Monoclinic CdCrF5 from first principles

The starting structure is that of CaFeF5 (C2/c), with Fe replaced by Cr, and Ca replaced by Cd.

Method
VASP relaxed the atoms and the lattice in PBE+U, with PBE PAW potentials (F, Cr_pv, Cd), a 520 eV cutoff, Gaussian smearing of 0.05 eV, U = 3.7 eV on Cr d and 5×3×2 k-points along the computed cell's own vectors. r2SCAN was run once at that geometry, with no U, from the same starting spins. Its potential for Cr has the 3p shell in the core. The spins are collinear and spin–orbit coupling is left out, so no moment has an orbital part. An atom's moment is the part within a sphere round it, so the atoms' moments needn't add up to the cell's. In a test, such moments on V to Ni lay typically 0.2 to 0.4 μB from measured ordered moments. In a test, a search of spin orders like the one below ended with antiparallel spins for three in four known antiferromagnets, and with parallel ones for seven in eight ferromagnets.

Computing times, on virtual CPUs of a shared Intel Xeon server
Method | k-points | Work | Runs | Total CPU time
PBE+U (VASP) | 5×3×2 | 1 cell of 28 atoms, relaxed | 8 | 6.4 h
r2SCAN (VASP) | 5×3×2 | 1 cell of 28 atoms, fixed geometry | 1 | 2.1 h
A total includes any relaxation, mostly from another method's geometry, and further runs for band edges, spin states, other properties or references, whose cells and meshes can differ.

The PBE+U formation energy is against the pure elements, each relaxed by the same method but with no U on Cr. It includes the fitted corrections of Wang et al. (2021) that the Materials Project uses: −0.462 eV for each F and −1.999 eV for each Cr. In a test on known compounds, such values lay typically 0.05 eV per atom from measured enthalpies, and over 0.18 in one case of ten. It doesn't show whether the crystal is stable against other compounds.

Results
Net spin moment of the 28-atom cell: PBE+U gives 0.00 μB, r2SCAN gives 0.00 μB
Formation energy: PBE+U gives −2.801 eV/atom
Volume: PBE+U gives 14.72 Å³ per atom

In PBE+U the state given has antiparallel spins that cancel, and a gap at the computed k-points. Its spins started with sizes of 4 μB on Cr. The cell was doubled to hold this order. The crystal was first relaxed from a start with parallel spins, and two other patterns of signs were then tried at that geometry. The lower lay 2 meV per atom of Cr below the first state, so it was relaxed in its turn and is the one given. The first had parallel spins, with a net moment of 12.00 μB for this cell. So small a difference leaves the true order open. The relaxation kept the symmetry of the atoms and their starting spins. Any distortions of under 0.02 Å were then averaged out.

Structure
The crystal is monoclinic (C2/c). Its 28-atom cell in JSON:
{"lattice_angstrom": [[-4.5129, 3.2891, 0.0], [3.2531, 0.0, -6.9421], [-4.5129, -9.8673, 0.0]], "species": ["F", "F", "F", "F", "F", "F", "F", "F", "F", "F", "F", "F", "F", "F", "F", "F", "F", "F", "F", "F", "Cr", "Cr", "Cr", "Cr", "Cd", "Cd", "Cd", "Cd"], "fractional": [[0.0346, 0.75, 0.9654], [0.4654, 0.25, 0.5346], [0.8384, 0.621, 0.629], [0.6373, 0.879, 0.8953], [0.3742, 0.9771, 0.6543], [0.3314, 0.5229, 0.64], [0.1258, 0.0229, 0.8457], [0.1686, 0.4771, 0.86], [0.8627, 0.121, 0.6047], [0.6616, 0.379, 0.871], [0.5346, 0.75, 0.4654], [0.9654, 0.25, 0.0346], [0.3384, 0.621, 0.129], [0.1373, 0.879, 0.3953], [0.8742, 0.9771, 0.1543], [0.8314, 0.5229, 0.14], [0.6258, 0.0229, 0.3457], [0.6686, 0.4771, 0.36], [0.3627, 0.121, 0.1047], [0.1616, 0.379, 0.371], [0.0, 0.0, 0.0], [0.0, 0.5, 0.0], [0.5, 0.0, 0.5], [0.5, 0.5, 0.5], [0.2693, 0.25, 0.7307], [0.2307, 0.75, 0.7693], [0.7693, 0.25, 0.2307], [0.7307, 0.75, 0.2693]]}

Spin moments in μB, in the same order of atoms:
PBE+U: 0.00 0.00 0.01 0.01 0.00 0.00 0.00 0.00 −0.01 −0.01 0.00 0.00 −0.01 −0.01 0.00 0.00 0.00 0.00 0.01 0.01 2.90 −2.90 −2.90 2.90 0.00 0.00 0.00 0.00
r2SCAN: 0.00 0.00 0.02 0.02 −0.01 0.01 0.01 −0.01 −0.02 −0.02 0.00 0.00 −0.02 −0.02 0.01 −0.01 −0.01 0.01 0.02 0.02 2.86 −2.86 −2.86 2.86 0.00 0.00 0.00 0.00